Relaxed structures: AgCuBr2

Films of AgCuBr2 with (11-20) faces were cut to different thicknesses. Each has the bulk's composition, and bare surfaces. Indices refer to the conventional cell of the ordered crystal (R3m). The in-plane lattice was held at the bulk's, and all atoms relaxed.

The (11-20) surface of AgCuBr2 (R3m), 4.2 Å film, relaxed in PBE (GPAW):
8
Lattice="7.5556 -0.0014 0 -2.3208 6.8737 0 0 0 15.0885" pbc="T T F"
Br 6.044 3.487 6.185
Br 3.696 0.174 6.531
Cu 4.099 2.491 7.142
Ag -0.9 5.874 7.245
Ag 0.26 2.437 7.844
Cu 2.939 5.928 7.947
Br 2.535 3.611 8.558
Br 7.205 0.05 8.904

The (11-20) surface of AgCuBr2 (R3m), 6.3 Å film, relaxed in PBE (GPAW):
12
Lattice="7.5556 -0.0014 0 -2.3208 6.8737 0 0 0 17.1771" pbc="T T F"
Br 6.252 3.347 6.131
Br 3.94 0.119 6.273
Ag -0.571 5.754 7.122
Cu 4.345 2.474 7.288
Cu 3.973 0.142 8.589
Ag -0.575 2.543 8.589
Br 2.516 3.316 8.589
Br 4.971 6.69 8.589
Cu 4.345 2.474 9.889
Ag -0.571 5.754 10.055
Br 3.94 0.119 10.904
Br 6.252 3.347 11.046

The (11-20) surface of AgCuBr2 (R3m), 8.4 Å film, relaxed in PBE (GPAW):
16
Lattice="7.5556 -0.0014 0 -2.3208 6.8737 0 0 0 19.2656" pbc="T T F"
Br 6.004 3.312 6.092
Br 3.797 0.033 6.591
Cu 4.139 2.327 7.23
Ag -0.732 5.578 7.161
Ag -0.007 2.852 8.242
Br 2.624 3.608 8.601
Cu 2.685 6.261 8.614
Br 7.368 0.081 8.665
Br 6.208 3.518 10.601
Br 3.784 0.171 10.665
Cu 3.845 2.824 10.652
Ag -1.168 6.289 11.024
Cu 2.979 5.764 12.036
Ag 0.428 2.141 12.105
Br 2.637 3.47 12.675
Br 4.843 6.749 13.173
